Relaxed structures: HfPtSSe3

In HfPtSSe3, one Se atom in 12 (site 1 of 3) was replaced by P or I. All runs used one cell of 24 atoms, in which the atoms and the lattice relaxed.

P substituting for Se (site 1 of 3) in HfPtSSe3 (P3m1), 1 in 12, relaxed in PBE+D3(BJ) (VASP):
{"group": "P3m1", "cell": {"a": 7.371, "c": 10.983}, "sites": [["Hf", "1c", "2/3", "1/3", 0.0023], ["Hf", "3d", 0.1666, 0.3332, 0.0053], ["P", "1a", 0, 0, 0.6033], ["Pt", "1c", "2/3", "1/3", 0.5051], ["Pt", "3d", 0.1652, 0.3303, 0.5069], ["S", "1a", 0, 0, 0.1322], ["S", "3d", 0.501, 0.0019, 0.1305], ["Se", "1b", "1/3", "2/3", 0.3771], ["Se", "1b", "1/3", "2/3", 0.8583], ["Se", "3d", 0.0003, 0.5001, 0.6244], ["Se", "3d", 0.3299, 0.1649, 0.8553], ["Se", "3d", 0.3322, 0.1661, 0.3848]]}

I substituting for Se (site 1 of 3) in HfPtSSe3 (P3m1), 1 in 12, relaxed in PBE+D3(BJ) (VASP):
{"group": "P3m1", "cell": {"a": 7.392, "c": 11.297}, "sites": [["Hf", "1c", "2/3", "1/3", 0.0149], ["Hf", "3d", 0.1668, 0.3337, 0.0116], ["I", "1a", 0, 0, 0.6328], ["Pt", "1c", "2/3", "1/3", 0.4934], ["Pt", "3d", 0.1696, 0.3393, 0.491], ["S", "1a", 0, 0, 0.135], ["S", "3d", 0.0018, 0.5009, 0.1369], ["Se", "1b", "1/3", "2/3", 0.3735], ["Se", "1b", "1/3", "2/3", 0.8674], ["Se", "3d", 0.0004, 0.5002, 0.6106], ["Se", "3d", 0.3351, 0.1675, 0.3748], ["Se", "3d", 0.3368, 0.1684, 0.8694]]}
